Relaxed structures: Zr2Si

The amount of Re in Zr2Si was varied, by putting it in place of one Si atom in cells of 24 and 12 atoms. In each cell the atoms and the lattice relaxed.

Zr2Si (I4/mcm), relaxed in SG4 (VASP):
{"group": "I4/mcm", "cell": {"a": 6.565, "c": 5.261}, "sites": [["Si", "4a", 0, 0, 0.25], ["Zr", "8h", 0.1578, 0.3422, 0.5]]}

Re substituting for Si in Zr2Si (I4/mcm), 12.5% Re, relaxed in r2SCAN (our DFT code):
{"group": "I422", "cell": {"a": 9.329, "c": 10.78}, "sites": [["Re", "2a", 0, 0, 0], ["Si", "2b", 0, 0, 0.5], ["Si", "4c", 0, 0.5, 0], ["Si", "4d", 0, 0.5, 0.25], ["Si", "4e", 0, 0, 0.2496], ["Zr", "16k", 0.0887, 0.2487, 0.8722], ["Zr", "16k", 0.0915, 0.2495, 0.3758]]}

Re substituting for Si in Zr2Si (I4/mcm), 12.5% Re, relaxed in PBEsol (our DFT code):
{"group": "I422", "cell": {"a": 9.229, "c": 10.702}, "sites": [["Re", "2a", 0, 0, 0], ["Si", "2b", 0, 0, 0.5], ["Si", "4c", 0, 0.5, 0], ["Si", "4d", 0, 0.5, 0.25], ["Si", "4e", 0, 0, 0.2497], ["Zr", "16k", 0.0892, 0.2489, 0.8725], ["Zr", "16k", 0.0915, 0.2496, 0.3759]]}

Re substituting for Si in Zr2Si (I4/mcm), 12.5% Re, relaxed in SG4 (VASP):
{"group": "I422", "cell": {"a": 9.242, "c": 10.702}, "sites": [["Re", "2a", 0, 0, 0], ["Si", "2b", 0, 0, 0.5], ["Si", "4c", 0, 0.5, 0], ["Si", "4d", 0, 0.5, 0.25], ["Si", "4e", 0, 0, 0.2499], ["Zr", "16k", 0.0889, 0.2489, 0.8724], ["Zr", "16k", 0.0913, 0.2496, 0.3759]]}

Re substituting for Si in Zr2Si (I4/mcm), 12.5% Re, relaxed in r2SCAN+SOC (our DFT code):
{"group": "I422", "cell": {"a": 9.334, "c": 10.768}, "sites": [["Re", "2a", 0, 0, 0], ["Si", "2b", 0, 0, 0.5], ["Si", "4c", 0, 0.5, 0], ["Si", "4d", 0, 0.5, 0.25], ["Si", "4e", 0, 0, 0.2493], ["Zr", "16k", 0.0889, 0.2488, 0.8723], ["Zr", "16k", 0.0914, 0.2495, 0.3756]]}

Re substituting for Si in Zr2Si (I4/mcm), 12.5% Re, relaxed in HSE06 (our DFT code):
{"group": "I422", "cell": {"a": 9.307, "c": 10.755}, "sites": [["Re", "2a", 0, 0, 0], ["Si", "2b", 0, 0, 0.5], ["Si", "4c", 0, 0.5, 0], ["Si", "4d", 0, 0.5, 0.25], ["Si", "4e", 0, 0, 0.2495], ["Zr", "16k", 0.0882, 0.2485, 0.8719], ["Zr", "16k", 0.0916, 0.2494, 0.3756]]}

Re substituting for Si in Zr2Si (I4/mcm), 12.5% Re, relaxed in HSEsol (our DFT code):
{"group": "I422", "cell": {"a": 9.242, "c": 10.683}, "sites": [["Re", "2a", 0, 0, 0], ["Si", "2b", 0, 0, 0.5], ["Si", "4c", 0, 0.5, 0], ["Si", "4d", 0, 0.5, 0.25], ["Si", "4e", 0, 0, 0.2499], ["Zr", "16k", 0.0885, 0.2485, 0.872], ["Zr", "16k", 0.092, 0.2495, 0.3756]]}

Re substituting for Si in Zr2Si (I4/mcm), 25% Re, relaxed in r2SCAN (our DFT code):
{"group": "P422", "cell": {"a": 6.637, "c": 5.348}, "sites": [["Re", "1b", 0, 0, 0.5], ["Si", "1a", 0, 0, 0], ["Si", "1c", 0.5, 0.5, 0], ["Si", "1d", 0.5, 0.5, 0.5], ["Zr", "8p", 0.1603, 0.3393, 0.7529]]}

Re substituting for Si in Zr2Si (I4/mcm), 25% Re, relaxed in PBEsol (our DFT code):
{"group": "P422", "cell": {"a": 6.574, "c": 5.293}, "sites": [["Re", "1b", 0, 0, 0.5], ["Si", "1a", 0, 0, 0], ["Si", "1c", 0.5, 0.5, 0], ["Si", "1d", 0.5, 0.5, 0.5], ["Zr", "8p", 0.1601, 0.3398, 0.7523]]}

Re substituting for Si in Zr2Si (I4/mcm), 25% Re, relaxed in SG4 (VASP):
{"group": "P422", "cell": {"a": 6.582, "c": 5.298}, "sites": [["Re", "1b", 0, 0, 0.5], ["Si", "1a", 0, 0, 0], ["Si", "1c", 0.5, 0.5, 0], ["Si", "1d", 0.5, 0.5, 0.5], ["Zr", "8p", 0.1604, 0.3397, 0.7525]]}

Re substituting for Si in Zr2Si (I4/mcm), 25% Re, relaxed in r2SCAN+SOC (our DFT code):
{"group": "P422", "cell": {"a": 6.637, "c": 5.349}, "sites": [["Re", "1b", 0, 0, 0.5], ["Si", "1a", 0, 0, 0], ["Si", "1c", 0.5, 0.5, 0], ["Si", "1d", 0.5, 0.5, 0.5], ["Zr", "8p", 0.1602, 0.3393, 0.7529]]}

Re substituting for Si in Zr2Si (I4/mcm), 25% Re, relaxed in HSE06 (our DFT code):
{"group": "P422", "cell": {"a": 6.618, "c": 5.342}, "sites": [["Re", "1b", 0, 0, 0.5], ["Si", "1a", 0, 0, 0], ["Si", "1c", 0.5, 0.5, 0], ["Si", "1d", 0.5, 0.5, 0.5], ["Zr", "8p", 0.1602, 0.3389, 0.7539]]}

Re substituting for Si in Zr2Si (I4/mcm), 25% Re, relaxed in HSEsol (our DFT code):
{"group": "P422", "cell": {"a": 6.573, "c": 5.303}, "sites": [["Re", "1b", 0, 0, 0.5], ["Si", "1a", 0, 0, 0], ["Si", "1c", 0.5, 0.5, 0], ["Si", "1d", 0.5, 0.5, 0.5], ["Zr", "8p", 0.16, 0.3392, 0.7537]]}
